Computed properties of La2PtPd (Fm-3m)

This crystal was modelled from Ca2PtPd (Fm-3m) by replacing Ca by La.

The geometry is from r2SCAN (VASP, 500 eV cutoff) under symmetry constraints. Single-point runs followed with the hybrid HSE06 (VASP). Values from PBEsol (VASP) and the machine-learned potential PET-OMAD-S follow a separate relaxation.

Computing times, on virtual CPUs of a shared Intel Xeon server
Method | k-points | One run
r2SCAN (VASP) | 9×9×9 | 3.7 min on 1 CPU
PBEsol (VASP) | 9×9×9 | 72 s on 1 CPU
TPSS (VASP) | 9×9×9 | 3.2 min on 1 CPU
OFR2 (VASP) | 9×9×9 | 94 s on 1 CPU
HSE06 (VASP) | 8×8×8 | 18 min on 12 CPUs
PET-OMAD-S | n/a | under 1 s on 1 CPU
One run is the wall time to compute the 4-atom cell from scratch, at fixed geometry with those k-points, plus any analysis of its bands, orbitals and charges, which differs between methods. HSE06 (VASP) takes its exact exchange from every second k-point along each axis.

A machine-learned potential finds that this structure, once disturbed, distorts and gains at least 92 meV per atom. The Fermi velocity is from interpolated bands, which at times puts it 10 to 20% too low. HSE06 tends to make a metal's bands too wide and its moments too large, so a GGA is often nearer to measurement. The density of states is a broadened average over interpolated bands, and can be 20% or more from the value at the Fermi level itself.

The crystal is cubic (Fm-3m). Its primitive cell in POSCAR format:
La2PtPd
1.0
0 3.6587 3.6587
3.6587 0 3.6587
3.6587 3.6587 0
La Pd Pt
2 1 1
Direct
0.25 0.25 0.25
0.75 0.75 0.75
0 0 0
0.5 0.5 0.5

Property | r2SCAN | HSE06 | PBEsol | PET-OMAD-S
Formation energy (eV/atom) | −0.989 | n/a | −0.858 | −0.990
Volume per atom (Å³) | 24.49 | n/a | 23.44 | 23.71
Bulk modulus (GPa) | n/a | n/a | 88 | 82
Density of states at E_F (states/eV per atom) | 0.73 | 0.56 | 0.81 | n/a
Shear modulus (GPa) | n/a | n/a | 17 | 9
Debye temperature from elasticity (K) | n/a | n/a | 153 | 112
Highest phonon at Γ (cm⁻¹) | n/a | n/a | 105 | 93
Mean Fermi velocity (10⁵ m/s) | 5.5 | 6.7 | 5.3 | n/a

It has no band gap in r2SCAN. It has none in HSE06 either.

At 0 K, PBEsol finds no imaginary vibration at the zone centre, though PET-OMAD-S finds it unstable, with imaginary vibration in a supercell of 32 atoms (down to 35i cm⁻¹).